Crystal record: Au2TeS (Cmc21)

This crystal was built from Ag2TeS (Cmc21) by replacing Ag by Au.

Our DFT code relaxed the cell in PBEsol, with our DFT code's soft PAW datasets, plane waves to 420 eV, Gaussian smearing of 0.1 eV. That geometry also served for the hybrid HSE06 (our DFT code). A copy was also relaxed with the machine-learned potential MACE-MPA-0 and r2SCAN (GPAW).

Computing times, on virtual CPUs of a shared AMD EPYC server
Method | k-points | One run
PBEsol (our DFT code) | 8×8×4 | 89 s on 1 CPU
r2SCAN (GPAW) | 8×8×4 | not given
HSE06 (our DFT code) | 7×7×3 | 1.9 min on 4 CPUs
HSEsol (our DFT code) | 7×7×3 | 2.2 min on 4 CPUs
MACE-MPA-0 | n/a | under 1 s on 1 CPU
One run is the wall time to compute the 8-atom cell from scratch, at fixed geometry with those k-points, plus any analysis of its bands, orbitals and charges, which differs between methods.

The cell's proportions changed by 28% as it relaxed. Relaxed with PBEsol (GPAW) in place of PBEsol (our DFT code), this cell has proportions that differ by 10%, so its geometry is uncertain. PBEsol: This metal's shear constants change too much with the k-mesh or smearing to give. The formation energy's elemental references include the S8 molecule. HSE06 tends to make a metal's bands too wide and its moments too large, so a GGA is often nearer to measurement. The density of states is a broadened average over interpolated bands, and can be 20% or more from the value at the Fermi level itself.

Property | Method and value
Formation energy (eV/atom) | PBEsol gives 0.073, MACE-MPA-0 gives 0.043, r2SCAN gives 0.051
Volume per atom (Å³) | PBEsol gives 23.42, MACE-MPA-0 gives 26.31, r2SCAN gives 25.45
Bulk modulus (GPa) | MACE-MPA-0 gives 26
Density of states at E_F (states/eV per atom) | PBEsol gives 0.26, HSE06 gives 0.19, r2SCAN gives 0.15
Highest phonon at Γ (cm⁻¹) | PBEsol gives 272, MACE-MPA-0 gives 261

It has no band gap in PBEsol. It has none in HSE06 or HSEsol either.

At 0 K, MACE-MPA-0 finds no imaginary vibration in a supercell of 64 atoms. In PBEsol it is unstable against its elements.

data_Au2TeS
_symmetry_space_group_name_H-M 'Cmc21'
_symmetry_Int_Tables_number 36
_cell_length_a 3.947
_cell_length_b 11.742
_cell_length_c 8.086
_cell_angle_alpha 90
_cell_angle_beta 90
_cell_angle_gamma 90
loop_
_atom_site_label
_atom_site_fract_x
_atom_site_fract_y
_atom_site_fract_z
S1 0 0.3479 0.1721
Au1 0 0.0977 0.0352
Au2 0 0.7325 0.139
Te1 0 0.5247 0.4099